Relaxed structures: Sr2RuFeO6

In Sr2RuFeO6, every Ru atom was replaced by Ti or Hf. Each began in the structure of Sr2RuFeO6, and the atoms and the lattice relaxed within its symmetry.

Sr2TiFeO6 (P4/mmm), spin-polarized, relaxed in PBEsol (VASP):
{"group": "P4/mmm", "cell": {"a": 5.379, "c": 3.886}, "sites": [["Fe", "1d", 0.5, 0.5, 0.5], ["O", "1a", 0, 0, 0], ["O", "1c", 0.5, 0.5, 0], ["O", "4k", 0.2548, 0.2548, 0.5], ["Sr", "2f", 0, 0.5, 0], ["Ti", "1b", 0, 0, 0.5]]}

Sr2HfFeO6 (P4/mmm), spin-polarized, unstable to distortion according to a learned potential, relaxed in PBEsol (VASP):
{"group": "P4/mmm", "cell": {"a": 5.494, "c": 4.031}, "sites": [["Fe", "1d", 0.5, 0.5, 0.5], ["Hf", "1b", 0, 0, 0.5], ["O", "1a", 0, 0, 0], ["O", "1c", 0.5, 0.5, 0], ["O", "4k", 0.2613, 0.2613, 0.5], ["Sr", "2f", 0, 0.5, 0]]}

Sr2HfFeO6 (P4/mmm), held on the lattice of Sr2RuFeO6, spin-polarized, relaxed in PBEsol (VASP):
{"group": "P4/mmm", "cell": {"a": 5.516, "c": 3.801}, "sites": [["Fe", "1d", 0.5, 0.5, 0.5], ["Hf", "1b", 0, 0, 0.5], ["O", "1a", 0, 0, 0], ["O", "1c", 0.5, 0.5, 0], ["O", "4k", 0.2609, 0.2609, 0.5], ["Sr", "2f", 0, 0.5, 0]]}
